Relaxed structures: Pb4Hf2Sb2O13

In Pb4Hf2Sb2O13, a fraction x of the Hf atoms was replaced by Sn. Every composition used one cell of 21 atoms with 2 of these sites, and the atoms and the lattice relaxed.

Pb4Hf2Sb2O13 (Imm2), relaxed in PBEsol (VASP):
{"group": "Imm2", "cell": {"a": 7.513, "b": 7.53, "c": 10.621}, "sites": [["Hf", "4d", 0, 0.2492, 0.9998], ["O", "2a", 0, 0, 0.3174], ["O", "2a", 0, 0, 0.9246], ["O", "2b", 0, 0.5, 0.0806], ["O", "2b", 0, 0.5, 0.379], ["O", "2b", 0, 0.5, 0.6795], ["O", "8e", 0.2013, 0.1893, 0.125], ["O", "8e", 0.2036, 0.3086, 0.8736], ["Pb", "4c", 0.2483, 0.5, 0.2488], ["Pb", "4d", 0, 0.2477, 0.5018], ["Sb", "4c", 0.2493, 0, 0.2494]]}

Pb4Sn2Sb2O13 (Imm2), relaxed in PBEsol (VASP):
{"group": "Imm2", "cell": {"a": 7.472, "b": 7.532, "c": 10.614}, "sites": [["O", "2a", 0, 0, 0.3194], ["O", "2a", 0, 0, 0.6211], ["O", "2a", 0, 0, 0.9193], ["O", "2b", 0, 0.5, 0.1832], ["O", "2b", 0, 0.5, 0.5787], ["O", "8e", 0.1931, 0.2962, 0.3746], ["O", "8e", 0.1953, 0.2059, 0.1265], ["Pb", "4c", 0.2463, 0.5, 0.9983], ["Pb", "4d", 0, 0.2508, 0.7504], ["Sb", "4d", 0, 0.2506, 0.2507], ["Sn", "4c", 0.2496, 0.5, 0.5001]]}
